Crystal record: AgHgSbS3 (Cc)

This crystal was modelled from AgHgAsS3 (Cc) by replacing As by Sb.

VASP relaxed the cell in r2SCAN, with PBE PAW potentials (S, Ag, Sb, Hg), a 450 eV cutoff, Gaussian smearing of 0.02 eV. That geometry also served for the hybrid HSE06@PBE (GPAW). A copy was also relaxed with PBEsol (VASP).

Computing times, on virtual CPUs of a shared Intel Xeon server
Method | k-points | One run
r2SCAN (VASP) | 5×5×4 | not given
PBEsol (VASP) | 5×5×4 | not given
mBJ (VASP) | 5×5×4 | not given
HSE06@PBE (GPAW) | 3×3×2 | 4.8 min on 4 CPUs
One run is the wall time to compute the 12-atom cell from scratch, at fixed geometry with those k-points, plus any analysis of its bands, orbitals and charges, which differs between methods.

Spin-orbit coupling is left out of the properties listed below, though the crystal holds Hg. The formation energy's elemental references include the S8 molecule.

The crystal is monoclinic (Cc). Its primitive cell in extended XYZ format, in Å:
12
Lattice="-6.7771 -0.0052 -0.0437 3.229 -5.9585 -0.0437 1.7687 2.9728 7.2099" pbc="T T T"
S 3.994 -1.889 6.856
S -4.45 1.123 3.251
S 2.135 -3.076 3.624
S -0.89 -1.206 2.976
S 0.249 0.129 6.581
S -4.607 -1.078 0.019
Sb -2.046 0.121 5.618
Sb 0.198 -3.227 2.013
Ag -2.197 -3.744 5.247
Ag -3.127 -5.204 1.642
Hg 1.251 -1.742 5.436
Hg -3.012 -1.218 1.831

Ag has 3 S at 2.49 to 2.67 Å; Sb has 3 S at 2.46 to 2.52 Å.

Property | r2SCAN | HSE06@PBE | PBEsol
Band gap (eV) | 1.40 | 1.99 | 0.79
Formation energy (eV/atom) | −0.236 | n/a | −0.181
Volume per atom (Å³) | 24.13 | n/a | 22.27
Harmonic-mean electron mass (m_e) | 0.778 | n/a | 0.581
Harmonic-mean hole mass (m_e) | 0.77 | n/a | 0.49

In r2SCAN the gap is indirect; the valence edge is mainly S p and Ag d.

At 0 K, the machine-learned potential PET-OMAD-S finds no imaginary vibration in a supercell of 48 atoms.